Relaxed structures: ZrAuZn2

Films of ZrAuZn2 with (110) faces were cut to different thicknesses. Each has the bulk's composition, and bare surfaces. The in-plane lattice was held at the bulk's, and all atoms relaxed.

ZrAuZn2 (Fm-3m), relaxed in PBEsol:
{"group": "Fm-3m", "cell": {"a": 6.363}, "sites": [["Au", "4b", 0, 0, 0.5], ["Zn", "8c", 0.25, 0.25, 0.25], ["Zr", "4a", 0, 0, 0]]}

ZrAuZn2 (Fm-3m), relaxed in r2SCAN+SOC:
{"group": "Fm-3m", "cell": {"a": 6.398}, "sites": [["Au", "4b", 0, 0, 0.5], ["Zn", "8c", 0.25, 0.25, 0.25], ["Zr", "4a", 0, 0, 0]]}

The (110) surface of ZrAuZn2 (Fm-3m), 4.5 Å film, relaxed in r2SCAN:
8
Lattice="4.5299 0 0 0 6.4062 0 0 0 15.2496" pbc="T T F"
Zn 0 1.699 5.998
Zn 0 4.708 5.998
Au 2.265 0 6.516
Zr 2.265 3.203 7.056
Zr 0 0 8.193
Au 0 3.203 8.734
Zn 2.265 1.504 9.252
Zn 2.265 4.902 9.252

The (110) surface of ZrAuZn2 (Fm-3m), 4.5 Å film, relaxed in PBEsol:
8
Lattice="4.4992 0 0 0 6.3628 0 0 0 15.2496" pbc="T T F"
Zn 0 1.694 6.02
Zn 0 4.668 6.02
Au 2.25 0 6.537
Zr 2.25 3.181 7.055
Zr 0 0 8.194
Au 0 3.181 8.713
Zn 2.25 1.487 9.23
Zn 2.25 4.876 9.23

The (110) surface of ZrAuZn2 (Fm-3m), 4.5 Å film, relaxed in r2SCAN+SOC:
8
Lattice="4.5244 0 0 0 6.3985 0 0 0 15.2496" pbc="T T F"
Zn 0 1.679 5.997
Zn 0 4.72 5.997
Au 2.262 0 6.539
Zr 2.262 3.199 7.041
Zr 0 0 8.209
Au 0 3.199 8.711
Zn 2.262 1.52 9.252
Zn 2.262 4.878 9.252

The (110) surface of ZrAuZn2 (Fm-3m), 6.7 Å film, relaxed in r2SCAN:
12
Lattice="4.5299 0 0 0 6.4062 0 0 0 17.4992" pbc="T T F"
Zn 0 1.461 6.214
Zn 0 4.945 6.214
Zr 2.265 3.203 6.484
Au 2.265 0 6.722
Zr 0 0 8.75
Zn 2.265 1.706 8.75
Au 0 3.203 8.75
Zn 2.265 4.7 8.75
Au 2.265 0 10.777
Zr 2.265 3.203 11.016
Zn 0 1.461 11.285
Zn 0 4.945 11.285

The (110) surface of ZrAuZn2 (Fm-3m), 6.7 Å film, relaxed in PBEsol:
12
Lattice="4.4992 0 0 0 6.3628 0 0 0 17.4992" pbc="T T F"
Zn 0 1.469 6.248
Zn 0 4.894 6.248
Zr 2.25 3.181 6.509
Au 2.25 0 6.728
Zr 0 0 8.75
Zn 2.25 1.686 8.75
Au 0 3.181 8.75
Zn 2.25 4.676 8.75
Au 2.25 0 10.772
Zr 2.25 3.181 10.99
Zn 0 1.469 11.251
Zn 0 4.894 11.251

The (110) surface of ZrAuZn2 (Fm-3m), 6.7 Å film, relaxed in r2SCAN+SOC:
12
Lattice="4.5244 0 0 0 6.3985 0 0 0 17.4992" pbc="T T F"
Zn 0 1.451 6.205
Zn 0 4.948 6.205
Zr 2.262 3.199 6.483
Au 2.262 0 6.731
Zr 0 0 8.75
Zn 2.262 1.708 8.75
Au 0 3.199 8.75
Zn 2.262 4.691 8.75
Au 2.262 0 10.768
Zr 2.262 3.199 11.016
Zn 0 1.451 11.294
Zn 0 4.948 11.294

The (110) surface of ZrAuZn2 (Fm-3m), 9.0 Å film, relaxed in r2SCAN:
16
Lattice="4.5299 0 0 0 6.4062 0 0 0 19.7488" pbc="T T F"
Zn 0 1.633 5.9
Zn 0 4.774 5.9
Au 2.265 0 6.542
Zr 2.265 3.203 6.75
Zr 0 0 8.173
Au 0 3.203 8.607
Zn 2.265 1.631 9.065
Zn 2.265 4.775 9.065
Zn 0 1.572 10.684
Zn 0 4.834 10.684
Au 2.265 0 11.142
Zr 2.265 3.203 11.575
Zr 0 0 12.999
Au 0 3.203 13.207
Zn 2.265 1.571 13.849
Zn 2.265 4.836 13.849

The (110) surface of ZrAuZn2 (Fm-3m), 9.0 Å film, relaxed in PBEsol:
16
Lattice="4.4992 0 0 0 6.3628 0 0 0 19.7488" pbc="T T F"
Zn 0 1.623 5.959
Zn 0 4.74 5.959
Au 2.25 0 6.595
Zr 2.25 3.181 6.774
Zr 0 0 8.222
Au 0 3.181 8.616
Zn 2.25 1.617 9.056
Zn 2.25 4.746 9.056
Zn 0 1.564 10.692
Zn 0 4.799 10.692
Au 2.25 0 11.133
Zr 2.25 3.181 11.527
Zr 0 0 12.975
Au 0 3.181 13.154
Zn 2.25 1.558 13.789
Zn 2.25 4.805 13.789

The (110) surface of ZrAuZn2 (Fm-3m), 9.0 Å film, relaxed in r2SCAN+SOC:
16
Lattice="4.5244 0 0 0 6.3985 0 0 0 19.7488" pbc="T T F"
Zn 0 1.619 5.897
Zn 0 4.78 5.897
Au 2.262 0 6.568
Zr 2.262 3.199 6.744
Zr 0 0 8.181
Au 0 3.199 8.616
Zn 2.262 1.635 9.061
Zn 2.262 4.763 9.061
Zn 0 1.564 10.688
Zn 0 4.834 10.688
Au 2.262 0 11.133
Zr 2.262 3.199 11.568
Zr 0 0 13.004
Au 0 3.199 13.181
Zn 2.262 1.58 13.852
Zn 2.262 4.818 13.852
